Relaxed structures: Ca2PdAu

The outermost plane of Ca on both faces of a (110) film of Ca2PdAu was replaced by Mg, Sc or Ba. The film has 16 atoms in its cell. They relaxed, at the in-plane lattice that an earlier step gave it.

A (110) film of Ca2PdAu, about 10 Å thick, relaxed in PBEsol:
16
Lattice="4.9802 0 0 0 7.0431 0 0 0 20.4714" pbc="T T F"
Ca 0 1.771 6.372
Ca 0 5.272 6.372
Au 2.49 0 6.761
Pd 2.49 3.522 6.856
Pd 0 0 8.707
Au 0 3.522 8.776
Ca 2.49 1.763 9.09
Ca 2.49 5.28 9.09
Ca 0 1.758 11.381
Ca 0 5.285 11.381
Au 2.49 0 11.695
Pd 2.49 3.522 11.764
Pd 0 0 13.616
Au 0 3.522 13.711
Ca 2.49 1.751 14.1
Ca 2.49 5.292 14.1

A (110) film of Ca2PdAu, about 10 Å thick, with Mg for the outermost Ca, relaxed in PBEsol:
16
Lattice="4.9802 0 0 0 7.0431 0 0 0 20.7286" pbc="T T F"
Mg 0 1.798 6.8
Mg 0 5.245 6.8
Au 2.49 0 6.909
Pd 2.49 3.522 7.007
Pd 0 0 8.75
Au 0 3.522 8.89
Ca 2.49 1.763 9.206
Ca 2.49 5.28 9.206
Ca 0 1.759 11.523
Ca 0 5.284 11.523
Au 2.49 0 11.839
Pd 2.49 3.522 11.978
Pd 0 0 13.721
Au 0 3.522 13.819
Mg 2.49 1.724 13.929
Mg 2.49 5.319 13.929

A (110) film of Ca2PdAu, about 10 Å thick, with Sc for the outermost Ca, relaxed in PBEsol:
16
Lattice="4.9802 0 0 0 7.0431 0 0 0 20.7286" pbc="T T F"
Sc 0 1.758 6.733
Sc 0 5.286 6.733
Au 2.49 0 6.858
Pd 2.49 3.522 6.944
Pd 0 0 8.639
Au 0 3.522 8.799
Ca 2.49 1.763 9.203
Ca 2.49 5.28 9.203
Ca 0 1.759 11.525
Ca 0 5.285 11.525
Au 2.49 0 11.93
Pd 2.49 3.522 12.089
Pd 0 0 13.785
Au 0 3.522 13.871
Sc 2.49 1.764 13.996
Sc 2.49 5.279 13.996

A (110) film of Ca2PdAu, about 10 Å thick, with Ba for the outermost Ca, relaxed in PBEsol:
16
Lattice="4.9802 0 0 0 7.0431 0 0 0 20.7286" pbc="T T F"
Ba 0 1.779 6.122
Ba 0 5.264 6.122
Au 2.49 0 6.925
Pd 2.49 3.522 6.979
Pd 0 0 8.79
Au 0 3.522 8.861
Ca 2.49 1.766 9.244
Ca 2.49 5.278 9.244
Ca 0 1.756 11.484
Ca 0 5.287 11.484
Au 2.49 0 11.868
Pd 2.49 3.522 11.939
Pd 0 0 13.749
Au 0 3.522 13.804
Ba 2.49 1.743 14.606
Ba 2.49 5.3 14.606
